Relaxed structures: Al3BP3As

In Al3BP3As, every B atom was replaced by Ga or In. Each began in the structure of Al3BP3As, and the atoms and the lattice relaxed within its symmetry.

Al3BP3As (Pmm2), relaxed in optB88-vdW (VASP):
{"group": "Pmm2", "cell": {"a": 3.73, "b": 7.556, "c": 5.363}, "sites": [["Al", "1a", 0, 0, 0.9892], ["Al", "2h", 0.5, 0.276, 0.5026], ["As", "1c", 0.5, 0, 0.2744], ["B", "1b", 0, 0.5, 0.9918], ["P", "1d", 0.5, 0.5, 0.1958], ["P", "2g", 0, 0.2828, 0.7718]]}

Al3BP3As (Pmm2), relaxed in r2SCAN+D3(BJ)-ATM (our DFT code):
{"group": "Pmm2", "cell": {"a": 3.696, "b": 7.497, "c": 5.326}, "sites": [["Al", "1a", 0, 0, 0.9895], ["Al", "2h", 0.5, 0.2752, 0.502], ["As", "1c", 0.5, 0, 0.2738], ["B", "1b", 0, 0.5, 0.9925], ["P", "1d", 0.5, 0.5, 0.1959], ["P", "2g", 0, 0.2823, 0.7721]]}

Al3BP3As (Pmm2), relaxed in LDA (CP2K):
{"group": "Pmm2", "cell": {"a": 3.666, "b": 7.447, "c": 5.292}, "sites": [["Al", "1a", 0, 0, 0.9892], ["Al", "2h", 0.5, 0.2766, 0.5019], ["As", "1c", 0.5, 0, 0.2751], ["B", "1b", 0, 0.5, 0.9931], ["P", "1d", 0.5, 0.5, 0.1936], ["P", "2g", 0, 0.2833, 0.7727]]}

Al3GaP3As (Pmm2), relaxed in r2SCAN (our DFT code):
{"group": "Pmm2", "cell": {"a": 3.905, "b": 7.811, "c": 5.519}, "sites": [["Al", "1a", 0, 0, 0.9883], ["Al", "2h", 0.5, 0.2566, 0.5041], ["As", "1c", 0.5, 0, 0.2508], ["Ga", "1b", 0, 0.5, 0.0036], ["P", "1d", 0.5, 0.5, 0.2496], ["P", "2g", 0, 0.2538, 0.7498]]}

Al3GaP3As (Pmm2), relaxed in PBEsol (our DFT code):
{"group": "Pmm2", "cell": {"a": 3.899, "b": 7.8, "c": 5.509}, "sites": [["Al", "1a", 0, 0, 0.9874], ["Al", "2h", 0.5, 0.257, 0.5043], ["As", "1c", 0.5, 0, 0.2511], ["Ga", "1b", 0, 0.5, 0.004], ["P", "1d", 0.5, 0.5, 0.2489], ["P", "2g", 0, 0.2544, 0.75]]}

Al3GaP3As (Pmm2), relaxed in optB88-vdW (VASP):
{"group": "Pmm2", "cell": {"a": 3.929, "b": 7.859, "c": 5.551}, "sites": [["Al", "1a", 0, 0, 0.9871], ["Al", "2h", 0.5, 0.2568, 0.5045], ["As", "1c", 0.5, 0, 0.2504], ["Ga", "1b", 0, 0.5, 0.004], ["P", "1d", 0.5, 0.5, 0.2515], ["P", "2g", 0, 0.2533, 0.749]]}

Al3GaP3As (Pmm2), relaxed in r2SCAN+D3(BJ)-ATM (our DFT code):
{"group": "Pmm2", "cell": {"a": 3.892, "b": 7.785, "c": 5.5}, "sites": [["Al", "1a", 0, 0, 0.9882], ["Al", "2h", 0.5, 0.2566, 0.5041], ["As", "1c", 0.5, 0, 0.2509], ["Ga", "1b", 0, 0.5, 0.0037], ["P", "1d", 0.5, 0.5, 0.2495], ["P", "2g", 0, 0.2539, 0.7498]]}

Al3InP3As (Pmm2), relaxed in optB88-vdW (VASP):
{"group": "Pmm2", "cell": {"a": 4.0, "b": 8.004, "c": 5.669}, "sites": [["Al", "1a", 0, 0, 0.9861], ["Al", "2h", 0.5, 0.2484, 0.5045], ["As", "1c", 0.5, 0, 0.2416], ["In", "1b", 0, 0.5, 0.0042], ["P", "1d", 0.5, 0.5, 0.2827], ["P", "2g", 0, 0.2395, 0.7382]]}

Al3InP3As (Pmm2), relaxed in r2SCAN+D3(BJ)-ATM (our DFT code):
{"group": "Pmm2", "cell": {"a": 3.964, "b": 7.932, "c": 5.616}, "sites": [["Al", "1a", 0, 0, 0.9873], ["Al", "2h", 0.5, 0.2481, 0.5041], ["As", "1c", 0.5, 0, 0.2419], ["In", "1b", 0, 0.5, 0.0038], ["P", "1d", 0.5, 0.5, 0.2813], ["P", "2g", 0, 0.24, 0.7388]]}
